Relaxed structures: SiO2

In SiO2, one Si atom in 10 was replaced by B, Ge or Ag. All runs used one cell of 30 atoms, in which the atoms and the lattice relaxed.

B substituting for Si in SiO2 (I41/amd), 1 in 10, spin-polarized, relaxed in PBEsol (GPAW):
30
Lattice="-1.8076 5.3421 -4.1256 -5.3181 -1.747 -4.1271 -5.3169 -1.7458 4.1251" pbc="T T T"
Si -7.09 1.873 -6.34
O -7.092 1.894 -4.545
O -10.489 1.815 -4.375
Si -8.8 1.8 -4.169
B -5.725 -1.345 -4.133
Si -5.362 1.863 -4.144
O -5.439 0.08 -3.861
O -8.831 0.022 -3.819
O -5.385 3.587 -3.735
O -5.367 -1.728 -2.676
O -8.739 1.809 -2.381
O -5.38 1.788 -2.371
O -8.93 -1.729 -2.348
O -1.757 1.729 -2.336
Si -8.859 0.045 -2.058
Si -5.329 0.001 -2.102
Si -5.378 3.571 -1.943
O -3.543 -0.061 -1.75
O -10.637 0.161 -1.787
O -3.531 3.569 -1.829
O -7.1 -0.073 -1.738
O -8.9 0.02 -0.301
O -5.309 -0.038 -0.346
O -1.809 0.011 -0.27
Si -7.091 -0.034 0.023
Si -3.579 -0.005 0.024
O -7.055 1.655 0.222
O -7.038 -1.766 0.341
Si -7.061 -1.785 2.098
O -5.319 -1.681 2.656

Ge substituting for Si in SiO2 (I41/amd), 1 in 10, relaxed in PBEsol (GPAW):
{"group": "I-4", "cell": {"a": 7.912, "c": 8.562}, "sites": [["Ge", "2a", 0, 0, 0], ["O", "4e", 0, 0, 0.218], ["O", "4f", 0, 0.5, 0.5424], ["O", "8g", 0.0966, 0.7004, 0.2908], ["O", "8g", 0.1009, 0.2003, 0.4596], ["O", "8g", 0.1021, 0.6986, 0.7063], ["O", "8g", 0.1042, 0.2054, 0.0471], ["Si", "2d", 0, 0.5, 0.75], ["Si", "8g", 0.0974, 0.7003, 0.4986], ["Si", "8g", 0.1019, 0.2015, 0.2527]]}

Ag substituting for Si in SiO2 (I41/amd), 1 in 10, spin-polarized, relaxed in PBEsol (GPAW):
{"group": "I-4", "cell": {"a": 8.018, "c": 8.573}, "sites": [["Ag", "2a", 0, 0, 0], ["O", "4e", 0, 0, 0.2267], ["O", "4f", 0, 0.5, 0.5423], ["O", "8g", 0.0918, 0.7019, 0.2871], ["O", "8g", 0.1004, 0.1984, 0.4595], ["O", "8g", 0.1019, 0.698, 0.7045], ["O", "8g", 0.115, 0.2145, 0.0524], ["Si", "2d", 0, 0.5, 0.75], ["Si", "8g", 0.093, 0.7013, 0.497], ["Si", "8g", 0.1064, 0.2046, 0.2537]]}
